Computed properties of Cu2FeAlO4 (P-31m)

This crystal was modelled from Cu2FeAlO4 (P-3m1) by rearranging the Al and Fe atoms into a pattern of space group P-31m.

How was it computed?
The geometry is from r2SCAN (VASP, 520 eV cutoff) under symmetry constraints. Single-point runs followed with the hybrid HSE06 (VASP). Values from PBEsol (VASP) and the machine-learned potential MACE-MPA-0 follow a separate relaxation.

Computing times, on virtual CPUs of a shared Intel Xeon server
Method | k-points | One run
r2SCAN (VASP) | 8×8×3 | not given
PBEsol (VASP) | 8×8×3 | not given
HSE06 (VASP) | 5×5×2 | not given
MACE-MPA-0 | n/a | under 1 s on 1 CPU
PBEsol+DMFT (w2dynamics) | 8×8×4 | 13 min on 16 CPUs
One run is the wall time to compute the 24-atom cell from scratch, at fixed geometry with those k-points, plus any analysis of its bands, orbitals and charges, which differs between methods. DMFT's k-points and times are for primitive cells, which can have fewer atoms, and one run covers its bands and all the iterations of its loop.

The density of states is a broadened average over interpolated bands, and can be 20% or more from the value at the Fermi level itself. The spins were started parallel, and another order may lie lower. A review of the runs doubts the spin moment per atom and band gap from HSE06 (VASP), as the run may have ended in a false, metastable or unconverged electronic or spin state.

Where are the atoms?
The crystal is trigonal, P-31m (No. 162), with a = 5.089 Å, c = 11.353 Å. Its sites are O 6k (0, 0.3147, 0.0898), 6k (0, 0.3516, 0.4141); Al 2d (1/3, 2/3, 1/2), 1a (0, 0, 0); Fe 1b (0, 0, 1/2), 2c (1/3, 2/3, 0); Cu 6k (0, 0.3315, 0.2514).

What is known of its stability?
At 0 K, MACE-MPA-0 finds no imaginary vibration at the zone centre.

What does the calculation predict?
Property | Method and value
Band gap (eV) | r2SCAN gives 0.33, HSE06 gives 1.55, PBEsol gives 0.00
Formation energy (eV/atom) | r2SCAN gives −1.776
Spin moment per atom (μB) | r2SCAN gives 0.62, HSE06 gives 0.46, PBEsol gives 0.12
Volume per atom (Å³) | r2SCAN gives 10.61, MACE-MPA-0 gives 11.21
Bulk modulus (GPa) | MACE-MPA-0 gives 113
Density of states within 0.4 eV of E_F (states/eV per atom) | PBEsol gives 0.40

In r2SCAN the valence edge is mainly Cu d; the conduction edge is mainly Fe d. Dynamical mean-field theory (PBEsol+DMFT in w2dynamics; U = 7.2 eV and J = 0.82 eV on Fe d; a static U of 8 eV on O p) describes the paramagnet at 600 K. Such results depend on U and J, and a gap is typically 0.6 eV off. The paramagnet is an insulator, whose states are 7% Fe d just below the gap and 5% just above. It has a gap of about 2.6 eV and unscreened d moments of up to 4.8 μB.